Relaxed structures: Au2BiSbS4

In Au2BiSbS4, every S atom was replaced by Se or Te. Each began in the structure of Au2BiSbS4, and the atoms and the lattice relaxed within its symmetry.

Au2BiSbSe4 (Cc), held on the lattice of Au2BiSbS4, relaxed in PBE:
{"group": "Cc", "cell": {"a": 18.831, "b": 4.214, "c": 14.26, "beta": 106.05}, "sites": [["Au", "4a", 0.0001, 0.4926, 0.0016], ["Au", "4a", 0.0017, 0.2269, 0.7506], ["Bi", "4a", 0.3165, 0.1149, 0.8563], ["Sb", "4a", 0.1836, 0.3997, 0.1461], ["Se", "4a", 0.0713, 0.1706, 0.6324], ["Se", "4a", 0.2008, 0.3345, 0.3325], ["Se", "4a", 0.2951, 0.1791, 0.6632], ["Se", "4a", 0.4309, 0.3356, 0.3673]]}
